Relaxed structures: Ta2TiC3

Films of Ta2TiC3 with (10-10) faces were cut to different thicknesses. Each has the bulk's composition, and bare surfaces. Indices refer to the conventional cell of the ordered crystal (P-3m1). On the cubic axes of the simpler crystal in which Ti and Ta aren't told apart, (10-10) is of the type {211}. The in-plane lattice was held at the bulk's, and all atoms relaxed.

The (10-10) surface of Ta2TiC3 (P-3m1), 5.4 Å film, relaxed in PBEsol (Quantum ESPRESSO):
12
Lattice="3.1128 0 0 0 7.5896 0 0 0 17.4904" pbc="T T F"
C 0 1.101 6.655
Ta 0 5.11 6.758
C 1.556 3.874 7.329
Ti 1.556 0.067 7.407
Ta 0 2.473 8.098
C 0 6.33 8.349
C 1.556 1.26 9.142
Ta 1.556 5.117 9.392
Ti 0 7.523 10.084
C 0 3.716 10.162
Ta 1.556 2.48 10.733
C 1.556 6.489 10.836

The (10-10) surface of Ta2TiC3 (P-3m1), 8.1 Å film, relaxed in PBEsol (Quantum ESPRESSO):
18
Lattice="3.1128 0 0 0 7.5896 0 0 0 20.1847" pbc="T T F"
C 0 1.124 6.683
Ta 0 5.105 6.716
C 1.556 3.875 7.331
Ti 1.556 0.095 7.432
Ta 0 2.492 8.143
C 0 6.317 8.31
C 1.556 1.227 9.165
Ta 1.556 5.099 9.317
Ti 0 0 10.092
C 0 3.795 10.092
Ta 1.556 2.491 10.868
C 1.556 6.362 11.02
C 0 1.273 11.875
Ta 0 5.098 12.042
Ti 1.556 7.494 12.753
C 1.556 3.715 12.854
Ta 0 2.485 13.469
C 0 6.465 13.502

The (10-10) surface of Ta2TiC3 (P-3m1), 10.8 Å film, relaxed in PBEsol (Quantum ESPRESSO):
24
Lattice="3.1128 0 0 0 7.5896 0 0 0 22.879" pbc="T T F"
C 0 1.129 6.689
Ta 0 5.1 6.707
C 1.556 3.878 7.326
Ti 1.556 0.099 7.431
Ta 0 2.491 8.154
C 0 6.319 8.296
C 1.556 1.233 9.168
Ta 1.556 5.098 9.299
Ti 0 0.006 10.106
C 0 3.797 10.093
Ta 1.556 2.493 10.901
C 1.556 6.358 11.013
C 0 1.232 11.866
Ta 0 5.097 11.978
C 1.556 3.793 12.786
Ti 1.556 7.584 12.773
Ta 0 2.491 13.58
C 0 6.357 13.711
C 1.556 1.27 14.583
Ta 1.556 5.099 14.725
Ti 0 7.49 15.448
C 0 3.712 15.553
Ta 1.556 2.49 16.172
C 1.556 6.461 16.19
